Relaxed structures: TiMo3Te8

One point defect at a time was put into TiMo3Te8: Mo vacancy (site 2 of 3); Te vacancy (site 2 of 4); F interstitial. The perfect cell has 24 atoms. Its lattice was held, and the atoms relaxed.

TiMo3Te8 (Pmm2), relaxed in r2SCAN+rVV10:
{"group": "Pmm2", "cell": {"a": 3.576, "b": 14.0, "c": 6.233}, "sites": [["Mo", "1a", 0, 0, 0.6654], ["Mo", "1b", 0, 0.5, 0.335], ["Mo", "1c", 0.5, 0, 0.1654], ["Te", "2g", 0, 0.1269, 0.3326], ["Te", "2g", 0, 0.3701, 0.667], ["Te", "2h", 0.5, 0.1269, 0.8326], ["Te", "2h", 0.5, 0.3731, 0.1711], ["Ti", "1d", 0.5, 0.5, 0.8277]]}

TiMo3Te8 (Pmm2), relaxed in rVV10:
{"group": "Pmm2", "cell": {"a": 3.634, "b": 13.966, "c": 6.344}, "sites": [["Mo", "1a", 0, 0, 0.6653], ["Mo", "1b", 0, 0.5, 0.3353], ["Mo", "1c", 0.5, 0, 0.1653], ["Te", "2g", 0, 0.1292, 0.3325], ["Te", "2g", 0, 0.3684, 0.6676], ["Te", "2h", 0.5, 0.1292, 0.8325], ["Te", "2h", 0.5, 0.3713, 0.1703], ["Ti", "1d", 0.5, 0.5, 0.8282]]}

A neutral Mo vacancy (site 2 of 3) in TiMo3Te8 (Pmm2), 24-atom cell, relaxed in r2SCAN+rVV10:
{"group": "Amm2", "cell": {"a": 14.0, "b": 7.152, "c": 12.467}, "sites": [["Mo", "2a", 0, 0, 0.6738], ["Mo", "2b", 0.5, 0, 0.3272], ["Mo", "2b", 0.5, 0, 0.8267], ["Mo", "4d", 0, 0.241, 0.9154], ["Te", "4c", 0.1244, 0, 0.3374], ["Te", "4c", 0.1311, 0, 0.8343], ["Te", "4c", 0.3676, 0, 0.6643], ["Te", "4c", 0.3684, 0, 0.1644], ["Te", "8f", 0.1226, 0.2457, 0.0858], ["Te", "8f", 0.3749, 0.25, 0.413], ["Ti", "4e", 0.5, 0.2497, 0.5893]]}

A neutral Mo vacancy (site 2 of 3) in TiMo3Te8 (Pmm2), 24-atom cell, relaxed in rVV10:
{"group": "Amm2", "cell": {"a": 13.966, "b": 7.269, "c": 12.687}, "sites": [["Mo", "2a", 0, 0, 0.6748], ["Mo", "2b", 0.5, 0, 0.3276], ["Mo", "2b", 0.5, 0, 0.8271], ["Mo", "4d", 0, 0.242, 0.9156], ["Te", "4c", 0.1264, 0, 0.3361], ["Te", "4c", 0.1333, 0, 0.8352], ["Te", "4c", 0.3661, 0, 0.664], ["Te", "4c", 0.3672, 0, 0.164], ["Te", "8f", 0.1246, 0.2469, 0.0861], ["Te", "8f", 0.3727, 0.2499, 0.4132], ["Ti", "4e", 0.5, 0.2495, 0.588]]}

A neutral Te vacancy (site 2 of 4) in TiMo3Te8 (Pmm2), 24-atom cell, relaxed in r2SCAN+rVV10:
23
Lattice="-7.152 0 0 3.576 0 6.2334 0 13.9997 0" pbc="T T T"
Te -5.364 1.781 1.039
Te -1.788 12.233 1.036
Te -1.788 1.754 1.088
Ti -5.364 7.005 1.123
Ti -1.788 7.006 1.128
Te -3.576 5.164 2.071
Te 0 5.164 2.071
Te -3.577 8.85 2.072
Te 0.001 8.85 2.072
Mo -3.632 13.995 2.057
Mo 0.056 13.995 2.057
Te -3.539 1.758 4.137
Te -0.037 1.758 4.137
Mo -3.573 7.001 4.104
Mo -0.003 7.001 4.104
Te -3.584 12.229 4.165
Te 0.008 12.229 4.165
Mo 1.788 0.011 5.201
Te -1.788 5.249 5.172
Te 1.788 5.252 5.171
Te -1.788 8.762 5.165
Te 1.788 8.761 5.165
Mo -1.788 13.996 5.258

A neutral Te vacancy (site 2 of 4) in TiMo3Te8 (Pmm2), 24-atom cell, relaxed in rVV10:
23
Lattice="-7.2686 0 0 3.6343 0 6.3436 0 13.9663 0" pbc="T T T"
Te -5.451 1.806 1.055
Te -1.817 1.775 1.103
Ti -5.451 6.996 1.114
Ti -1.817 6.989 1.117
Te -1.817 12.17 1.053
Te -3.635 5.141 2.109
Te 0.001 5.141 2.109
Te -3.634 8.843 2.11
Te -0.001 8.843 2.11
Mo -3.695 13.957 2.089
Mo 0.06 13.957 2.089
Te -3.598 1.778 4.21
Te -0.036 1.778 4.21
Mo -3.632 6.983 4.201
Mo -0.003 6.983 4.201
Te -3.642 12.166 4.236
Te 0.008 12.166 4.236
Mo 1.817 0.009 5.292
Te -1.817 5.199 5.269
Te 1.817 5.198 5.268
Te -1.817 8.784 5.262
Te 1.817 8.78 5.262
Mo -1.817 13.957 5.355

A neutral F interstitial in TiMo3Te8 (Pmm2), 24-atom cell, relaxed in r2SCAN+rVV10:
25
Lattice="-7.152 0 0 3.576 0 6.2334 0 13.9997 0" pbc="T T T"
Te -5.292 1.594 0.985
Te -1.716 1.594 0.986
Ti -5.292 6.962 1.046
Te -1.716 12.049 0.974
Te -5.292 12.057 0.988
Ti -1.716 6.992 1.339
Te -3.527 8.859 2.04
Te 0.094 8.859 2.04
Mo -3.498 13.812 2.026
Mo 0.065 13.812 2.026
Te -3.517 5.09 2.07
Te 0.084 5.09 2.07
Mo -3.283 7.017 3.996
Mo -0.15 7.017 3.996
Te -3.488 1.584 4.094
Te 0.055 1.584 4.094
Te -3.506 12.046 4.102
Te 0.074 12.046 4.102
F 1.86 3.773 4.999
Mo -1.716 13.808 5.142
Mo 1.86 13.823 5.137
Te -1.716 5.139 5.178
Te 1.86 5.737 5.181
Te 1.86 8.627 5.155
Te -1.716 8.831 5.196

A neutral F interstitial in TiMo3Te8 (Pmm2), 24-atom cell, relaxed in rVV10:
25
Lattice="-7.2686 0 0 3.6343 0 6.3436 0 13.9663 0" pbc="T T T"
Te -5.379 1.634 0.997
Te -1.744 1.632 1.003
Te -5.379 12.016 1
Te -1.744 12.005 0.989
Ti -5.379 6.927 1.058
Ti -1.744 6.965 1.389
Te -3.575 5.036 2.107
Te 0.086 5.036 2.107
Te -3.586 8.855 2.071
Te 0.097 8.855 2.071
Mo -3.554 13.793 2.06
Mo 0.065 13.793 2.06
Mo -3.33 6.996 4.062
Mo -0.159 6.996 4.062
Te -3.543 1.622 4.161
Te 0.054 1.622 4.161
Te -3.564 12.001 4.171
Te 0.075 12.001 4.171
F 1.89 3.692 5.104
Te 1.89 8.634 5.248
Mo -1.744 13.788 5.226
Mo 1.89 13.802 5.227
Te -1.744 5.084 5.271
Te 1.89 5.72 5.29
Te -1.744 8.83 5.294
